Relaxed structures: CrAl7

One point defect at a time was put into CrAl7: Cr-on-Al antisite (next to 12 Al); N interstitial; He interstitial. The perfect cell has 32 atoms. Its lattice was held, and the atoms relaxed.

CrAl7 (Fm-3m), spin-polarized, relaxed in PBEsol:
{"group": "Fm-3m", "cell": {"a": 7.896}, "sites": [["Al", "4b", 0, 0, 0.5], ["Al", "24d", 0, 0.25, 0.25], ["Cr", "4a", 0, 0, 0]]}

A neutral Cr-on-Al antisite (next to 12 Al) in CrAl7 (Fm-3m), 32-atom cell, spin-polarized, relaxed in PBEsol:
{"group": "Pm-3m", "cell": {"a": 7.896}, "sites": [["Al", "3d", 0, 0, 0.5], ["Al", "12i", 0, 0.2507, 0.2507], ["Al", "12j", 0.254, 0.254, 0.5], ["Cr", "1a", 0, 0, 0], ["Cr", "1b", 0.5, 0.5, 0.5], ["Cr", "3c", 0, 0.5, 0.5]]}

A neutral Cr-on-Al antisite (next to 12 Al) in CrAl7 (Fm-3m), 32-atom cell, spin-polarized, relaxed in r2SCAN (doubtful):
{"group": "Pm-3m", "cell": {"a": 7.926}, "sites": [["Al", "3d", 0, 0, 0.5], ["Al", "12i", 0, 0.2507, 0.2507], ["Al", "12j", 0.2521, 0.2521, 0.5], ["Cr", "1a", 0, 0, 0], ["Cr", "1b", 0.5, 0.5, 0.5], ["Cr", "3c", 0, 0.5, 0.5]]}

A neutral N interstitial in CrAl7 (Fm-3m), 32-atom cell, spin-polarized, relaxed in PBEsol:
{"group": "R3m", "cell": {"a": 11.167, "c": 13.677}, "sites": [["Al", "3a", 0, 0, 0.502], ["Al", "9b", 0.0834, 0.1667, 0.6666], ["Al", "9b", 0.0846, 0.1692, 0.1735], ["Al", "9b", 0.166, 0.083, 0.3383], ["Al", "9b", 0.1681, 0.3362, 0.838], ["Al", "9b", 0.1818, 0.0909, 0.8328], ["Al", "18c", 0.0002, 0.2516, 0.0045], ["Al", "18c", 0.0854, 0.4173, 0.1706], ["Cr", "3a", 0, 0, 0.017], ["Cr", "9b", 0.0002, 0.5001, 0.0028], ["N", "3a", 0, 0, 0.8747]]}

A neutral N interstitial in CrAl7 (Fm-3m), 32-atom cell, spin-polarized, relaxed in r2SCAN:
{"group": "R3m", "cell": {"a": 11.209, "c": 13.728}, "sites": [["Al", "3a", 0, 0, 0.5016], ["Al", "9b", 0.0835, 0.167, 0.6668], ["Al", "9b", 0.0845, 0.169, 0.1727], ["Al", "9b", 0.1662, 0.0831, 0.3379], ["Al", "9b", 0.1685, 0.3371, 0.8378], ["Al", "9b", 0.1813, 0.0906, 0.8347], ["Al", "18c", 0.0006, 0.2522, 0.0047], ["Al", "18c", 0.085, 0.4171, 0.1706], ["Cr", "3a", 0, 0, 0.0146], ["Cr", "9b", 0.1671, 0.3342, 0.3369], ["N", "3a", 0, 0, 0.8713]]}

A neutral He interstitial in CrAl7 (Fm-3m), 32-atom cell, spin-polarized, relaxed in PBEsol:
{"group": "P4mm", "cell": {"a": 7.896, "c": 7.896}, "sites": [["Al", "1a", 0, 0, 0.5057], ["Al", "1b", 0.5, 0.5, 0.5274], ["Al", "2c", 0, 0.5, 0.0181], ["Al", "4d", 0.2403, 0.2403, 0.5063], ["Al", "4d", 0.2622, 0.2622, 0.0069], ["Al", "4e", 0, 0.2432, 0.7627], ["Al", "4e", 0, 0.2471, 0.2567], ["Al", "4f", 0.2229, 0.5, 0.7445], ["Al", "4f", 0.2437, 0.5, 0.2776], ["Cr", "1a", 0, 0, 0.0115], ["Cr", "1b", 0.5, 0.5, 0.8639], ["Cr", "2c", 0, 0.5, 0.5073], ["He", "1b", 0.5, 0.5, 0.0723]]}

A neutral He interstitial in CrAl7 (Fm-3m), 32-atom cell, spin-polarized, relaxed in r2SCAN (doubtful):
{"group": "P4mm", "cell": {"a": 7.926, "c": 7.926}, "sites": [["Al", "1a", 0, 0, 0.5074], ["Al", "1b", 0.5, 0.5, 0.4982], ["Al", "2c", 0, 0.5, 0.0013], ["Al", "4d", 0.2461, 0.2461, 0.5043], ["Al", "4d", 0.2534, 0.2534, 0.0045], ["Al", "4e", 0, 0.2463, 0.2545], ["Al", "4e", 0, 0.2484, 0.7578], ["Al", "4f", 0.2305, 0.5, 0.265], ["Al", "4f", 0.243, 0.5, 0.7433], ["Cr", "1a", 0, 0, 0.0063], ["Cr", "1b", 0.5, 0.5, 0.9427], ["Cr", "2c", 0, 0.5, 0.5092], ["He", "1b", 0.5, 0.5, 0.1566]]}
